Sc3InAl2Sb6 (P4mm)

Sc3InAl2Sb6 was derived from Sc3InAl2N6 (P4mm; itself made from ScN by substitution) by replacing N by Sb.

Our DFT code relaxed the cell in PBE, with our DFT code's soft PAW datasets, plane waves to 420 eV, Gaussian smearing of 0.1 eV. That geometry also served for r2SCAN+SOC (our DFT code). A copy was also relaxed with the machine-learned potential PET-OMat-S.

Computing times, on virtual CPUs of a shared Intel Xeon (Granite Rapids) server
Method | k-points | One run
PBE (our DFT code) | 8×8×2 | 2.8 min on 1 CPU
r2SCAN+SOC (our DFT code) | 8×8×2 | 13 min on 2 CPUs
HSE03 (VASP) | 4×4×1 | not given
PET-OMat-S | n/a | under 1 s on 1 CPU
One run is the wall time to compute the 12-atom cell from scratch, at fixed geometry with those k-points, plus any analysis of its bands, orbitals and charges, which differs between methods.

The density of states is a broadened average over interpolated bands, and can be 20% or more from the value at the Fermi level itself.

The crystal is tetragonal (P4mm). Its primitive cell in fractional coordinates:
a, b, c = 4.102, 4.102, 18.39 Å; α, β, γ = 90°, 90°, 90°
Sb 0 0 0.8286
Sb 0.5 0.5 0.6804
Sb 0 0 0.4886
Sb 0.5 0.5 0.3327
Sb 0 0 0.1554
Sb 0.5 0.5 0.008
Al 0 0 0.6517
Al 0.5 0.5 0.1804
Sc 0 0 0.991
Sc 0.5 0.5 0.8456
Sc 0 0 0.3179
In 0.5 0.5 0.5198

Property | Method and value
Formation energy (eV/atom) | PBE gives −0.387, PET-OMat-S gives −0.379
Volume per atom (Å³) | PBE gives 25.78, PET-OMat-S gives 25.74
Bulk modulus (GPa) | PET-OMat-S gives 50
Density of states within 0.4 eV of E_F (states/eV per atom) | PBE gives 0.44, r2SCAN+SOC gives 0.38

It has no band gap in PBE, and the states at the Fermi level are mainly Sb p and Sc d.

At 0 K, PET-OMat-S finds no imaginary vibration in a supercell of 48 atoms.